Relaxed structures: Ta4WMo3N8

Biaxial strain was applied to Ta4WMo3N8 in the (010) plane. Positive strain is tensile. Indices refer to the conventional cell of the ordered crystal (C2/m). The atoms and the rest of the lattice relaxed, so that the only stress is the imposed one.

Ta4WMo3N8 (C2/m), relaxed in PBEsol (VASP):
{"group": "C2/m", "cell": {"a": 11.502, "b": 5.788, "c": 4.917, "beta": 90.04}, "sites": [["Mo", "2d", 0, 0.5, 0.5], ["Mo", "4e", 0.25, 0.25, 0], ["N", "4i", 0.1247, 0.5, 0.8399], ["N", "4i", 0.125, 0, 0.8361], ["N", "8j", 0.1247, 0.2477, 0.3399], ["Ta", "4g", 0, 0.2501, 0], ["Ta", "4i", 0.2492, 0.5, 0.5005], ["W", "2c", 0, 0, 0.5]]}

Ta4WMo3N8 (C2/m), +0.75% biaxial strain in the (010) plane, relaxed in r2SCAN (VASP):
{"group": "C2/m", "cell": {"a": 11.662, "b": 5.803, "c": 4.969, "beta": 90.04}, "sites": [["Mo", "2d", 0, 0.5, 0.5], ["Mo", "4e", 0.25, 0.25, 0], ["N", "4i", 0.1242, 0.5, 0.84], ["N", "4i", 0.1245, 0, 0.8351], ["N", "8j", 0.1249, 0.2473, 0.3399], ["Ta", "4g", 0, 0.2499, 0], ["Ta", "4i", 0.2492, 0.5, 0.5008], ["W", "2c", 0, 0, 0.5]]}

Ta4WMo3N8 (C2/m), +0.75% biaxial strain in the (010) plane, relaxed in PBEsol (VASP):
{"group": "C2/m", "cell": {"a": 11.589, "b": 5.753, "c": 4.954, "beta": 90.04}, "sites": [["Mo", "2d", 0, 0.5, 0.5], ["Mo", "4e", 0.25, 0.25, 0], ["N", "4i", 0.1248, 0.5, 0.8378], ["N", "4i", 0.125, 0, 0.8338], ["N", "8j", 0.1246, 0.2478, 0.3378], ["Ta", "4g", 0, 0.25, 0], ["Ta", "4i", 0.2493, 0.5, 0.5005], ["W", "2c", 0, 0, 0.5]]}

Ta4WMo3N8 (C2/m), +1.5% biaxial strain in the (010) plane, relaxed in r2SCAN (VASP):
{"group": "C2/m", "cell": {"a": 11.749, "b": 5.767, "c": 5.006, "beta": 90.04}, "sites": [["Mo", "2d", 0, 0.5, 0.5], ["Mo", "4e", 0.25, 0.25, 0], ["N", "4i", 0.1243, 0.5, 0.8378], ["N", "4i", 0.1245, 0, 0.8329], ["N", "8j", 0.1248, 0.2474, 0.3378], ["Ta", "4g", 0, 0.2499, 0], ["Ta", "4i", 0.2493, 0.5, 0.5007], ["W", "2c", 0, 0, 0.5]]}

Ta4WMo3N8 (C2/m), +1.5% biaxial strain in the (010) plane, relaxed in PBEsol (VASP):
{"group": "C2/m", "cell": {"a": 11.675, "b": 5.719, "c": 4.99, "beta": 90.04}, "sites": [["Mo", "2d", 0, 0.5, 0.5], ["Mo", "4e", 0.25, 0.25, 0], ["N", "4i", 0.1249, 0.5, 0.8356], ["N", "4i", 0.1249, 0, 0.8316], ["N", "8j", 0.1245, 0.2478, 0.3357], ["Ta", "4g", 0, 0.2501, 0], ["Ta", "4i", 0.2493, 0.5, 0.5005], ["W", "2c", 0, 0, 0.5]]}

Ta4WMo3N8 (C2/m), +2.25% biaxial strain in the (010) plane, relaxed in r2SCAN (VASP):
{"group": "C2/m", "cell": {"a": 11.836, "b": 5.73, "c": 5.043, "beta": 90.04}, "sites": [["Mo", "2d", 0, 0.5, 0.5], ["Mo", "4e", 0.25, 0.25, 0], ["N", "4i", 0.1244, 0.5, 0.8354], ["N", "4i", 0.1244, 0, 0.8303], ["N", "8j", 0.1247, 0.2474, 0.3354], ["Ta", "4g", 0, 0.2499, 0], ["Ta", "4i", 0.2494, 0.5, 0.5007], ["W", "2c", 0, 0, 0.5]]}

Ta4WMo3N8 (C2/m), +2.25% biaxial strain in the (010) plane, relaxed in PBEsol (VASP):
{"group": "C2/m", "cell": {"a": 11.761, "b": 5.683, "c": 5.027, "beta": 90.04}, "sites": [["Mo", "2d", 0, 0.5, 0.5], ["Mo", "4e", 0.25, 0.25, 0], ["N", "4i", 0.1249, 0, 0.8292], ["N", "4i", 0.125, 0.5, 0.8333], ["N", "8j", 0.1244, 0.2478, 0.3335], ["Ta", "4g", 0, 0.2501, 0], ["Ta", "4i", 0.2494, 0.5, 0.5005], ["W", "2c", 0, 0, 0.5]]}

Ta4WMo3N8 (C2/m), +2.25% biaxial strain in the (010) plane, other dimensions held, relaxed in r2SCAN (VASP):
{"group": "C2/m", "cell": {"a": 11.836, "b": 5.838, "c": 5.043, "beta": 90.04}, "sites": [["Mo", "2d", 0, 0.5, 0.5], ["Mo", "4e", 0.25, 0.25, 0], ["N", "4i", 0.124, 0.5, 0.839], ["N", "4i", 0.1242, 0, 0.8336], ["N", "8j", 0.1249, 0.2472, 0.339], ["Ta", "4g", 0, 0.2499, 0], ["Ta", "4i", 0.2494, 0.5, 0.5009], ["W", "2c", 0, 0, 0.5]]}

Ta4WMo3N8 (C2/m), +2.25% biaxial strain in the (010) plane, other dimensions held, relaxed in PBEsol (VASP):
{"group": "C2/m", "cell": {"a": 11.761, "b": 5.789, "c": 5.027, "beta": 90.04}, "sites": [["Mo", "2d", 0, 0.5, 0.5], ["Mo", "4e", 0.25, 0.25, 0], ["N", "4i", 0.1247, 0, 0.8324], ["N", "4i", 0.1247, 0.5, 0.8367], ["N", "8j", 0.1246, 0.2475, 0.3369], ["Ta", "4g", 0, 0.2501, 0], ["Ta", "4i", 0.2494, 0.5, 0.5006], ["W", "2c", 0, 0, 0.5]]}
